Relaxed structures: MoSTe

Biaxial strain was applied to MoSTe in the (0001) plane. Positive strain is tensile. Indices refer to the conventional cell of the ordered crystal (R3m). The atoms and the rest of the lattice relaxed, so that the only stress is the imposed one.

MoSTe (R3m), relaxed in PBE+D3(BJ) (GPAW):
{"group": "R3m", "cell": {"a": 3.322, "c": 19.077}, "sites": [["Mo", "3a", 0, 0, 0.9926], ["S", "3a", 0, 0, 0.5821], ["Te", "3a", 0, 0, 0.7593]]}

MoSTe (R3m), -3% biaxial strain in the (0001) plane, relaxed in PBE+D3(BJ) (GPAW):
{"group": "R3m", "cell": {"a": 3.223, "c": 19.449}, "sites": [["Mo", "3a", 0, 0, 0.0074], ["S", "3a", 0, 0, 0.4182], ["Te", "3a", 0, 0, 0.2404]]}

MoSTe (R3m), -1.5% biaxial strain in the (0001) plane, relaxed in PBE+D3(BJ) (GPAW):
{"group": "R3m", "cell": {"a": 3.273, "c": 19.263}, "sites": [["Mo", "3a", 0, 0, 0.9926], ["S", "3a", 0, 0, 0.582], ["Te", "3a", 0, 0, 0.7595]]}

MoSTe (R3m), +1.5% biaxial strain in the (0001) plane, relaxed in PBE+D3(BJ) (GPAW):
{"group": "R3m", "cell": {"a": 3.372, "c": 18.911}, "sites": [["Mo", "3a", 0, 0, 0.0074], ["S", "3a", 0, 0, 0.4177], ["Te", "3a", 0, 0, 0.2409]]}

MoSTe (R3m), +3% biaxial strain in the (0001) plane, relaxed in PBE+D3(BJ) (GPAW):
{"group": "R3m", "cell": {"a": 3.422, "c": 18.716}, "sites": [["Mo", "3a", 0, 0, 0.9925], ["S", "3a", 0, 0, 0.5823], ["Te", "3a", 0, 0, 0.7591]]}

MoSTe (R3m), +3% biaxial strain in the (0001) plane, other dimensions held, relaxed in PBE+D3(BJ) (GPAW):
{"group": "R3m", "cell": {"a": 3.422, "c": 19.08}, "sites": [["Mo", "3a", 0, 0, 0.9927], ["S", "3a", 0, 0, 0.5837], ["Te", "3a", 0, 0, 0.7576]]}
